Relaxed structures: BaCa3Te4

In BaCa3Te4, every Ca atom was replaced by Mg, Sr or Cd. Each began in the structure of BaCa3Te4, and the atoms and the lattice relaxed within its symmetry.

BaCa3Te4 (P4/mmm), relaxed in r2SCAN (our DFT code):
{"group": "P4/mmm", "cell": {"a": 4.675, "c": 13.088}, "sites": [["Ba", "1a", 0, 0, 0], ["Ca", "1b", 0, 0, 0.5], ["Ca", "2h", 0.5, 0.5, 0.257], ["Te", "1c", 0.5, 0.5, 0], ["Te", "1d", 0.5, 0.5, 0.5], ["Te", "2g", 0, 0, 0.2613]]}

BaCa3Te4 (P4/mmm), relaxed in r2SCAN+D4 (VASP):
{"group": "P4/mmm", "cell": {"a": 4.659, "c": 13.05}, "sites": [["Ba", "1a", 0, 0, 0], ["Ca", "1b", 0, 0, 0.5], ["Ca", "2h", 0.5, 0.5, 0.2566], ["Te", "1c", 0.5, 0.5, 0], ["Te", "1d", 0.5, 0.5, 0.5], ["Te", "2g", 0, 0, 0.2611]]}

BaCa3Te4 (P4/mmm), relaxed in rev-vdW-DF2 (CP2K):
{"group": "P4/mmm", "cell": {"a": 4.654, "c": 13.028}, "sites": [["Ba", "1a", 0, 0, 0], ["Ca", "1b", 0, 0, 0.5], ["Ca", "2h", 0.5, 0.5, 0.2563], ["Te", "1c", 0.5, 0.5, 0], ["Te", "1d", 0.5, 0.5, 0.5], ["Te", "2g", 0, 0, 0.2617]]}

BaMg3Te4 (P4/mmm), unstable to distortion according to a learned potential, relaxed in PBEsol (VASP):
{"group": "P4/mmm", "cell": {"a": 4.496, "c": 12.141}, "sites": [["Ba", "1a", 0, 0, 0], ["Mg", "1b", 0, 0, 0.5], ["Mg", "2h", 0.5, 0.5, 0.2606], ["Te", "1c", 0.5, 0.5, 0], ["Te", "1d", 0.5, 0.5, 0.5], ["Te", "2g", 0, 0, 0.2711]]}

BaMg3Te4 (P4/mmm), unstable to distortion according to a learned potential, relaxed in r2SCAN+D4 (VASP):
{"group": "P4/mmm", "cell": {"a": 4.534, "c": 12.191}, "sites": [["Ba", "1a", 0, 0, 0], ["Mg", "1b", 0, 0, 0.5], ["Mg", "2h", 0.5, 0.5, 0.263], ["Te", "1c", 0.5, 0.5, 0], ["Te", "1d", 0.5, 0.5, 0.5], ["Te", "2g", 0, 0, 0.2722]]}

BaMg3Te4 (P4/mmm), unstable to distortion according to a learned potential, relaxed in rev-vdW-DF2 (CP2K):
{"group": "P4/mmm", "cell": {"a": 4.576, "c": 12.386}, "sites": [["Ba", "1a", 0, 0, 0], ["Mg", "1b", 0, 0, 0.5], ["Mg", "2h", 0.5, 0.5, 0.2565], ["Te", "1c", 0.5, 0.5, 0], ["Te", "1d", 0.5, 0.5, 0.5], ["Te", "2g", 0, 0, 0.2707]]}

BaSr3Te4 (P4/mmm), relaxed in PBEsol (VASP):
{"group": "P4/mmm", "cell": {"a": 4.746, "c": 13.394}, "sites": [["Ba", "1a", 0, 0, 0], ["Sr", "1b", 0, 0, 0.5], ["Sr", "2h", 0.5, 0.5, 0.253], ["Te", "1c", 0.5, 0.5, 0], ["Te", "1d", 0.5, 0.5, 0.5], ["Te", "2g", 0, 0, 0.2552]]}

BaSr3Te4 (P4/mmm), relaxed in r2SCAN+D4 (VASP):
{"group": "P4/mmm", "cell": {"a": 4.8, "c": 13.548}, "sites": [["Ba", "1a", 0, 0, 0], ["Sr", "1b", 0, 0, 0.5], ["Sr", "2h", 0.5, 0.5, 0.2532], ["Te", "1c", 0.5, 0.5, 0], ["Te", "1d", 0.5, 0.5, 0.5], ["Te", "2g", 0, 0, 0.2555]]}

BaSr3Te4 (P4/mmm), relaxed in rev-vdW-DF2 (CP2K):
{"group": "P4/mmm", "cell": {"a": 4.787, "c": 13.507}, "sites": [["Ba", "1a", 0, 0, 0], ["Sr", "1b", 0, 0, 0.5], ["Sr", "2h", 0.5, 0.5, 0.2531], ["Te", "1c", 0.5, 0.5, 0], ["Te", "1d", 0.5, 0.5, 0.5], ["Te", "2g", 0, 0, 0.2561]]}

BaCd3Te4 (P4/mmm), unstable to distortion according to a learned potential, relaxed in PBEsol (VASP):
{"group": "P4/mmm", "cell": {"a": 4.531, "c": 12.219}, "sites": [["Ba", "1a", 0, 0, 0], ["Cd", "1b", 0, 0, 0.5], ["Cd", "2h", 0.5, 0.5, 0.2563], ["Te", "1c", 0.5, 0.5, 0], ["Te", "1d", 0.5, 0.5, 0.5], ["Te", "2g", 0, 0, 0.2715]]}

BaCd3Te4 (P4/mmm), unstable to distortion according to a learned potential, relaxed in r2SCAN+D4 (VASP):
{"group": "P4/mmm", "cell": {"a": 4.587, "c": 12.306}, "sites": [["Ba", "1a", 0, 0, 0], ["Cd", "1b", 0, 0, 0.5], ["Cd", "2h", 0.5, 0.5, 0.2586], ["Te", "1c", 0.5, 0.5, 0], ["Te", "1d", 0.5, 0.5, 0.5], ["Te", "2g", 0, 0, 0.2715]]}

BaCd3Te4 (P4/mmm), unstable to distortion according to a learned potential, relaxed in rev-vdW-DF2 (CP2K):
{"group": "P4/mmm", "cell": {"a": 4.61, "c": 12.507}, "sites": [["Ba", "1a", 0, 0, 0], ["Cd", "1b", 0, 0, 0.5], ["Cd", "2h", 0.5, 0.5, 0.2572], ["Te", "1c", 0.5, 0.5, 0], ["Te", "1d", 0.5, 0.5, 0.5], ["Te", "2g", 0, 0, 0.2713]]}

BaCd3Te4 (P4/mmm), held on the lattice of BaCa3Te4, relaxed in r2SCAN (our DFT code):
{"group": "P4/mmm", "cell": {"a": 4.675, "c": 13.089}, "sites": [["Ba", "1a", 0, 0, 0], ["Cd", "1b", 0, 0, 0.5], ["Cd", "2h", 0.5, 0.5, 0.2709], ["Te", "1c", 0.5, 0.5, 0], ["Te", "1d", 0.5, 0.5, 0.5], ["Te", "2g", 0, 0, 0.2769]]}

BaCd3Te4 (P4/mmm), held on the lattice of BaCa3Te4, relaxed in PBEsol (VASP):
{"group": "P4/mmm", "cell": {"a": 4.61, "c": 12.907}, "sites": [["Ba", "1a", 0, 0, 0], ["Cd", "1b", 0, 0, 0.5], ["Cd", "2h", 0.5, 0.5, 0.266], ["Te", "1c", 0.5, 0.5, 0], ["Te", "1d", 0.5, 0.5, 0.5], ["Te", "2g", 0, 0, 0.276]]}

BaCd3Te4 (P4/mmm), held on the lattice of BaCa3Te4, relaxed in r2SCAN+D4 (VASP):
{"group": "P4/mmm", "cell": {"a": 4.659, "c": 13.051}, "sites": [["Ba", "1a", 0, 0, 0], ["Cd", "1b", 0, 0, 0.5], ["Cd", "2h", 0.5, 0.5, 0.2696], ["Te", "1c", 0.5, 0.5, 0], ["Te", "1d", 0.5, 0.5, 0.5], ["Te", "2g", 0, 0, 0.2762]]}

BaCd3Te4 (P4/mmm), held on the lattice of BaCa3Te4, relaxed in rev-vdW-DF2 (CP2K):
{"group": "P4/mmm", "cell": {"a": 4.655, "c": 13.028}, "sites": [["Ba", "1a", 0, 0, 0], ["Cd", "1b", 0, 0, 0.5], ["Cd", "2h", 0.5, 0.5, 0.2627], ["Te", "1c", 0.5, 0.5, 0], ["Te", "1d", 0.5, 0.5, 0.5], ["Te", "2g", 0, 0, 0.2736]]}
